Relaxed structures: RuCoNiAl3

In RuCoNiAl3, every Co atom was replaced by Cu or Ir. Each began in the structure of RuCoNiAl3, and the atoms and the lattice relaxed within its symmetry.

RuCoNiAl3 (P3m1), relaxed in optPBE-vdW (VASP):
{"group": "P3m1", "cell": {"a": 4.136, "c": 5.071}, "sites": [["Al", "1a", 0, 0, 0.5089], ["Al", "1b", "1/3", "2/3", 0.1627], ["Al", "1c", "2/3", "1/3", 0.829], ["Co", "1b", "1/3", "2/3", 0.6696], ["Ni", "1a", 0, 0, 0.9985], ["Ru", "1c", "2/3", "1/3", 0.3312]]}

RuCoNiAl3 (P3m1), relaxed in LDA (GPAW):
{"group": "P3m1", "cell": {"a": 4.054, "c": 4.973}, "sites": [["Al", "1a", 0, 0, 0.5101], ["Al", "1b", "1/3", "2/3", 0.1611], ["Al", "1c", "2/3", "1/3", 0.8294], ["Co", "1b", "1/3", "2/3", 0.669], ["Ni", "1a", 0, 0, 0.9993], ["Ru", "1c", "2/3", "1/3", 0.3311]]}

RuCoNiAl3 (P3m1), relaxed in SCAN (VASP):
{"group": "P3m1", "cell": {"a": 4.07, "c": 4.99}, "sites": [["Al", "1a", 0, 0, 0.5069], ["Al", "1b", "1/3", "2/3", 0.164], ["Al", "1c", "2/3", "1/3", 0.8298], ["Co", "1b", "1/3", "2/3", 0.6715], ["Ni", "1a", 0, 0, 0.9961], ["Ru", "1c", "2/3", "1/3", 0.3318]]}

RuCoNiAl3 (P3m1), relaxed in BLYP (SIESTA):
{"group": "P3m1", "cell": {"a": 4.182, "c": 5.131}, "sites": [["Al", "1a", 0, 0, 0.5103], ["Al", "1b", "1/3", "2/3", 0.161], ["Al", "1c", "2/3", "1/3", 0.8292], ["Co", "1b", "1/3", "2/3", 0.6693], ["Ni", "1a", 0, 0, 0.9991], ["Ru", "1c", "2/3", "1/3", 0.3311]]}

RuCuNiAl3 (P3m1), relaxed in optPBE-vdW (VASP):
{"group": "P3m1", "cell": {"a": 4.183, "c": 5.195}, "sites": [["Al", "1a", 0, 0, 0.5052], ["Al", "1b", "1/3", "2/3", 0.1546], ["Al", "1c", "2/3", "1/3", 0.8392], ["Cu", "1b", "1/3", "2/3", 0.6502], ["Ni", "1a", 0, 0, 0.0147], ["Ru", "1c", "2/3", "1/3", 0.336]]}

RuCuNiAl3 (P3m1), relaxed in LDA (GPAW):
{"group": "P3m1", "cell": {"a": 4.095, "c": 5.087}, "sites": [["Al", "1a", 0, 0, 0.508], ["Al", "1b", "1/3", "2/3", 0.1526], ["Al", "1c", "2/3", "1/3", 0.8387], ["Cu", "1b", "1/3", "2/3", 0.6483], ["Ni", "1a", 0, 0, 0.0169], ["Ru", "1c", "2/3", "1/3", 0.3355]]}

RuCuNiAl3 (P3m1), relaxed in SCAN (VASP):
{"group": "P3m1", "cell": {"a": 4.113, "c": 5.099}, "sites": [["Al", "1a", 0, 0, 0.5036], ["Al", "1b", "1/3", "2/3", 0.1573], ["Al", "1c", "2/3", "1/3", 0.8376], ["Cu", "1b", "1/3", "2/3", 0.6549], ["Ni", "1a", 0, 0, 0.0125], ["Ru", "1c", "2/3", "1/3", 0.3342]]}

RuIrNiAl3 (P3m1), relaxed in r2SCAN (our DFT code):
{"group": "P3m1", "cell": {"a": 4.174, "c": 5.104}, "sites": [["Al", "1a", 0, 0, 0.4964], ["Al", "1b", "1/3", "2/3", 0.1654], ["Al", "1c", "2/3", "1/3", 0.8374], ["Ir", "1b", "1/3", "2/3", 0.6719], ["Ni", "1a", 0, 0, 0.999], ["Ru", "1c", "2/3", "1/3", 0.3299]]}

RuIrNiAl3 (P3m1), relaxed in optPBE-vdW (VASP):
{"group": "P3m1", "cell": {"a": 4.218, "c": 5.162}, "sites": [["Al", "1a", 0, 0, 0.4962], ["Al", "1b", "1/3", "2/3", 0.165], ["Al", "1c", "2/3", "1/3", 0.8376], ["Ir", "1b", "1/3", "2/3", 0.6718], ["Ni", "1a", 0, 0, 0.9998], ["Ru", "1c", "2/3", "1/3", 0.3295]]}

RuIrNiAl3 (P3m1), relaxed in LDA (GPAW):
{"group": "P3m1", "cell": {"a": 4.139, "c": 5.063}, "sites": [["Al", "1a", 0, 0, 0.496], ["Al", "1b", "1/3", "2/3", 0.1641], ["Al", "1c", "2/3", "1/3", 0.8391], ["Ir", "1b", "1/3", "2/3", 0.671], ["Ni", "1a", 0, 0, 0.9987], ["Ru", "1c", "2/3", "1/3", 0.3311]]}

RuIrNiAl3 (P3m1), relaxed in SCAN (VASP):
{"group": "P3m1", "cell": {"a": 4.146, "c": 5.065}, "sites": [["Al", "1a", 0, 0, 0.4982], ["Al", "1b", "1/3", "2/3", 0.1658], ["Al", "1c", "2/3", "1/3", 0.8356], ["Ir", "1b", "1/3", "2/3", 0.6713], ["Ni", "1a", 0, 0, 0.9991], ["Ru", "1c", "2/3", "1/3", 0.33]]}

RuIrNiAl3 (P3m1), relaxed in BLYP (SIESTA):
{"group": "P3m1", "cell": {"a": 4.266, "c": 5.224}, "sites": [["Al", "1a", 0, 0, 0.4975], ["Al", "1b", "1/3", "2/3", 0.1638], ["Al", "1c", "2/3", "1/3", 0.8377], ["Ir", "1b", "1/3", "2/3", 0.6719], ["Ni", "1a", 0, 0, 0.0002], ["Ru", "1c", "2/3", "1/3", 0.3288]]}

RuIrNiAl3 (P3m1), held on the lattice of RuCoNiAl3, relaxed in r2SCAN (our DFT code):
{"group": "P3m1", "cell": {"a": 4.09, "c": 5.015}, "sites": [["Al", "1a", 0, 0, 0.4958], ["Al", "1b", "1/3", "2/3", 0.165], ["Al", "1c", "2/3", "1/3", 0.8387], ["Ir", "1b", "1/3", "2/3", 0.6723], ["Ni", "1a", 0, 0, 0.9985], ["Ru", "1c", "2/3", "1/3", 0.3298]]}

RuIrNiAl3 (P3m1), held on the lattice of RuCoNiAl3, relaxed in PBEsol (our DFT code):
{"group": "P3m1", "cell": {"a": 4.086, "c": 5.011}, "sites": [["Al", "1a", 0, 0, 0.4956], ["Al", "1b", "1/3", "2/3", 0.1643], ["Al", "1c", "2/3", "1/3", 0.8395], ["Ir", "1b", "1/3", "2/3", 0.6715], ["Ni", "1a", 0, 0, 0.9983], ["Ru", "1c", "2/3", "1/3", 0.3308]]}

RuIrNiAl3 (P3m1), held on the lattice of RuCoNiAl3, relaxed in optPBE-vdW (VASP):
{"group": "P3m1", "cell": {"a": 4.136, "c": 5.071}, "sites": [["Al", "1a", 0, 0, 0.4956], ["Al", "1b", "1/3", "2/3", 0.1646], ["Al", "1c", "2/3", "1/3", 0.8389], ["Ir", "1b", "1/3", "2/3", 0.672], ["Ni", "1a", 0, 0, 0.9992], ["Ru", "1c", "2/3", "1/3", 0.3296]]}

RuIrNiAl3 (P3m1), held on the lattice of RuCoNiAl3, relaxed in LDA (GPAW):
{"group": "P3m1", "cell": {"a": 4.054, "c": 4.973}, "sites": [["Al", "1a", 0, 0, 0.4953], ["Al", "1b", "1/3", "2/3", 0.1638], ["Al", "1c", "2/3", "1/3", 0.8403], ["Ir", "1b", "1/3", "2/3", 0.6714], ["Ni", "1a", 0, 0, 0.9982], ["Ru", "1c", "2/3", "1/3", 0.331]]}

RuIrNiAl3 (P3m1), held on the lattice of RuCoNiAl3, relaxed in SCAN (VASP):
{"group": "P3m1", "cell": {"a": 4.07, "c": 4.991}, "sites": [["Al", "1a", 0, 0, 0.4974], ["Al", "1b", "1/3", "2/3", 0.1655], ["Al", "1c", "2/3", "1/3", 0.8372], ["Ir", "1b", "1/3", "2/3", 0.6718], ["Ni", "1a", 0, 0, 0.9981], ["Ru", "1c", "2/3", "1/3", 0.33]]}
